Relaxed structures: HfSe2

Shear strain was applied to HfSe2 between [11-20] and [0001]. The strain is the decrease of the right angle between them, in hundredths of a radian. Only the atoms relaxed in the strained cells.

HfSe2 (P-3m1), relaxed in PBE+D3(BJ) (VASP):
{"group": "P-3m1", "cell": {"a": 3.713, "c": 6.08}, "sites": [["Hf", "1a", 0, 0, 0], ["Se", "2d", "1/3", "2/3", 0.2607]]}

HfSe2 (P-3m1), +0.75% shear strain between [11-20] and [0001], relaxed in PBE+D3(BJ) (VASP):
{"group": "P-1", "cell": {"a": 3.713, "b": 3.713, "c": 6.081, "alpha": 90.21, "beta": 90.21, "gamma": 120.0}, "sites": [["Hf", "1a", 0, 0, 0], ["Se", "2i", 0.3363, 0.6696, 0.2607]]}

HfSe2 (P-3m1), +0.75% shear strain between [11-20] and [0001], relaxed in r2SCAN+rVV10 (VASP):
{"group": "P-1", "cell": {"a": 3.749, "b": 3.749, "c": 6.21, "alpha": 90.21, "beta": 90.21, "gamma": 120.0}, "sites": [["Hf", "1a", 0, 0, 0], ["Se", "2i", 0.3362, 0.6696, 0.2506]]}

HfSe2 (P-3m1), +0.75% shear strain between [11-20] and [0001], relaxed in optB88-vdW (CP2K):
{"group": "P-1", "cell": {"a": 3.772, "b": 3.772, "c": 6.266, "alpha": 90.21, "beta": 90.21, "gamma": 120.0}, "sites": [["Hf", "1a", 0, 0, 0], ["Se", "2i", 0.3363, 0.6697, 0.2515]]}

HfSe2 (P-3m1), +1.5% shear strain between [11-20] and [0001], relaxed in PBE+D3(BJ) (VASP):
{"group": "P-1", "cell": {"a": 3.713, "b": 3.713, "c": 6.081, "alpha": 90.43, "beta": 90.43, "gamma": 120.0}, "sites": [["Hf", "1a", 0, 0, 0], ["Se", "2i", 0.3393, 0.6726, 0.2606]]}

HfSe2 (P-3m1), +1.5% shear strain between [11-20] and [0001], relaxed in r2SCAN+rVV10 (VASP):
{"group": "P-1", "cell": {"a": 3.749, "b": 3.749, "c": 6.21, "alpha": 90.43, "beta": 90.43, "gamma": 120.0}, "sites": [["Hf", "1a", 0, 0, 0], ["Se", "2i", 0.3392, 0.6725, 0.2506]]}

HfSe2 (P-3m1), +1.5% shear strain between [11-20] and [0001], relaxed in optB88-vdW (CP2K):
{"group": "P-1", "cell": {"a": 3.772, "b": 3.772, "c": 6.266, "alpha": 90.43, "beta": 90.43, "gamma": 120.0}, "sites": [["Hf", "1a", 0, 0, 0], ["Se", "2i", 0.3393, 0.6726, 0.2515]]}

HfSe2 (P-3m1), +2.25% shear strain between [11-20] and [0001], relaxed in PBE+D3(BJ) (VASP):
{"group": "P-1", "cell": {"a": 3.713, "b": 3.713, "c": 6.081, "alpha": 90.64, "beta": 90.64, "gamma": 120.0}, "sites": [["Hf", "1a", 0, 0, 0], ["Se", "2i", 0.3424, 0.6756, 0.2606]]}

HfSe2 (P-3m1), +2.25% shear strain between [11-20] and [0001], relaxed in LDA (GPAW):
{"group": "P-1", "cell": {"a": 3.664, "b": 3.664, "c": 5.972, "alpha": 90.64, "beta": 90.64, "gamma": 120.0}, "sites": [["Hf", "1a", 0, 0, 0], ["Se", "2i", 0.3424, 0.6757, 0.263]]}

HfSe2 (P-3m1), +2.25% shear strain between [11-20] and [0001], relaxed in r2SCAN+rVV10 (VASP):
{"group": "P-1", "cell": {"a": 3.749, "b": 3.749, "c": 6.21, "alpha": 90.64, "beta": 90.64, "gamma": 120.0}, "sites": [["Hf", "1a", 0, 0, 0], ["Se", "2i", 0.3421, 0.6754, 0.2506]]}

HfSe2 (P-3m1), +2.25% shear strain between [11-20] and [0001], relaxed in optB88-vdW (CP2K):
{"group": "P-1", "cell": {"a": 3.772, "b": 3.772, "c": 6.266, "alpha": 90.64, "beta": 90.64, "gamma": 120.0}, "sites": [["Hf", "1a", 0, 0, 0], ["Se", "2i", 0.3423, 0.6756, 0.2515]]}
